Relaxed structures: MgZn2Te3

The amount of P in MgZn2Te3 was varied, by putting it in place of one Te atom (next to 1 Mg and 3 Zn) in cells of 24 and 12 atoms. In each cell the atoms and the lattice relaxed.

P substituting for Te (next to 1 Mg and 3 Zn) in MgZn2Te3 (P3m1), 8.33% P, spin-polarized, relaxed in r2SCAN (VASP):
{"group": "P3m1", "cell": {"a": 8.702, "c": 10.717}, "sites": [["Mg", "1a", 0, 0, 0.027], ["Mg", "3d", 0.5004, 0.0009, 0.0032], ["P", "1a", 0, 0, 0.2626], ["Te", "1b", "1/3", "2/3", 0.9019], ["Te", "1c", "2/3", "1/3", 0.5842], ["Te", "3d", 0.004, 0.502, 0.2629], ["Te", "3d", 0.1654, 0.3308, 0.5785], ["Te", "3d", 0.3265, 0.1633, 0.9092], ["Zn", "1b", "1/3", "2/3", 0.6551], ["Zn", "1c", "2/3", "1/3", 0.3346], ["Zn", "3d", 0.1483, 0.2966, 0.3283], ["Zn", "3d", 0.3312, 0.1656, 0.6628]]}

P substituting for Te (next to 1 Mg and 3 Zn) in MgZn2Te3 (P3m1), 8.33% P, spin-polarized, relaxed in PBEsol (Quantum ESPRESSO):
{"group": "P3m1", "cell": {"a": 8.627, "c": 10.677}, "sites": [["Mg", "1a", 0, 0, 0.0296], ["Mg", "3d", 0.5007, 0.0014, 0.0043], ["P", "1a", 0, 0, 0.2642], ["Te", "1b", "1/3", "2/3", 0.9003], ["Te", "1c", "2/3", "1/3", 0.5838], ["Te", "3d", 0.0048, 0.5024, 0.2642], ["Te", "3d", 0.1656, 0.3312, 0.5775], ["Te", "3d", 0.3253, 0.1626, 0.9075], ["Zn", "1b", "1/3", "2/3", 0.6543], ["Zn", "1c", "2/3", "1/3", 0.335], ["Zn", "3d", 0.1489, 0.2978, 0.3285], ["Zn", "3d", 0.3308, 0.1654, 0.6623]]}

P substituting for Te (next to 1 Mg and 3 Zn) in MgZn2Te3 (P3m1), 16.7% P, relaxed in r2SCAN (VASP):
12
Lattice="4.2965 0 0 -2.1482 3.7208 0 0 0 21.2979" pbc="T T T"
Mg 0 0 0.39
P 0 0 2.898
Zn 0 2.481 3.226
Te 0 2.481 5.975
Zn 2.148 1.24 6.844
Te 2.148 1.24 9.496
Mg 0 0 10.6
Te 0 0 13.4
Zn 0 2.481 14.321
Te 0 2.481 16.954
Zn 2.148 1.24 17.875
Te 2.148 1.24 20.483

P substituting for Te (next to 1 Mg and 3 Zn) in MgZn2Te3 (P3m1), 16.7% P, relaxed in PBEsol (Quantum ESPRESSO):
12
Lattice="4.2598 0 0 -2.1299 3.6891 0 0 0 21.1767" pbc="T T T"
Mg 0 0 0.428
P 0 0 2.929
Zn 0 2.459 3.182
Te 0 2.459 5.906
Zn 2.13 1.23 6.784
Te 2.13 1.23 9.411
Mg 0 0 10.544
Te 0 0 13.332
Zn 0 2.459 14.246
Te 0 2.459 16.862
Zn 2.13 1.23 17.774
Te 2.13 1.23 20.369
